Relaxed structures: Pb4CdSnTe6

In Pb4CdSnTe6, one Pb atom in 12 (site 2 of 2) was replaced by Ag, In or Sb. All runs used one cell of 36 atoms, in which the atoms and the lattice relaxed.

Ag substituting for Pb (site 2 of 2) in Pb4CdSnTe6 (P-3m1), 1 in 12, relaxed in PBE:
{"group": "P31m", "cell": {"a": 7.865, "c": 22.318}, "sites": [["Ag", "1a", 0, 0, 0.1594], ["Cd", "3c", 0, 0.6526, 0.0063], ["Pb", "1a", 0, 0, 0.6679], ["Pb", "2b", "1/3", "2/3", 0.1602], ["Pb", "2b", "1/3", "2/3", 0.6686], ["Pb", "3c", 0, 0.3286, 0.8429], ["Pb", "3c", 0, 0.3432, 0.3268], ["Sn", "3c", 0, 0.6717, 0.4975], ["Te", "1a", 0, 0, 0.4158], ["Te", "1a", 0, 0, 0.9289], ["Te", "2b", "1/3", "2/3", 0.417], ["Te", "2b", "1/3", "2/3", 0.9285], ["Te", "3c", 0, 0.3187, 0.0772], ["Te", "3c", 0, 0.3333, 0.5802], ["Te", "3c", 0, 0.6659, 0.7546], ["Te", "3c", 0, 0.6802, 0.2411]]}

In substituting for Pb (site 2 of 2) in Pb4CdSnTe6 (P-3m1), 1 in 12, spin-polarized, relaxed in PBE:
{"group": "P31m", "cell": {"a": 7.916, "c": 22.314}, "sites": [["Cd", "3c", 0, 0.6636, 0.0016], ["In", "1a", 0, 0, 0.1572], ["Pb", "1a", 0, 0, 0.6678], ["Pb", "2b", "1/3", "2/3", 0.1609], ["Pb", "2b", "1/3", "2/3", 0.6681], ["Pb", "3c", 0, 0.3318, 0.8406], ["Pb", "3c", 0, 0.3366, 0.3303], ["Sn", "3c", 0, 0.6674, 0.4991], ["Te", "1a", 0, 0, 0.4175], ["Te", "1a", 0, 0, 0.9276], ["Te", "2b", "1/3", "2/3", 0.4184], ["Te", "2b", "1/3", "2/3", 0.9281], ["Te", "3c", 0, 0.3283, 0.0753], ["Te", "3c", 0, 0.3341, 0.581], ["Te", "3c", 0, 0.6673, 0.7543], ["Te", "3c", 0, 0.675, 0.2442]]}

Sb substituting for Pb (site 2 of 2) in Pb4CdSnTe6 (P-3m1), 1 in 12, relaxed in PBE (doubtful):
{"group": "P31m", "cell": {"a": 7.945, "c": 22.419}, "sites": [["Cd", "3c", 0, 0.6795, 0.9928], ["Pb", "1a", 0, 0, 0.6645], ["Pb", "2b", "1/3", "2/3", 0.1605], ["Pb", "2b", "1/3", "2/3", 0.6651], ["Pb", "3c", 0, 0.3354, 0.3295], ["Pb", "3c", 0, 0.3366, 0.8364], ["Sb", "1a", 0, 0, 0.1559], ["Sn", "3c", 0, 0.6678, 0.4976], ["Te", "1a", 0, 0, 0.4206], ["Te", "1a", 0, 0, 0.9241], ["Te", "2b", "1/3", "2/3", 0.4207], ["Te", "2b", "1/3", "2/3", 0.9346], ["Te", "3c", 0, 0.3081, 0.0808], ["Te", "3c", 0, 0.334, 0.5833], ["Te", "3c", 0, 0.6681, 0.2475], ["Te", "3c", 0, 0.6692, 0.7563]]}
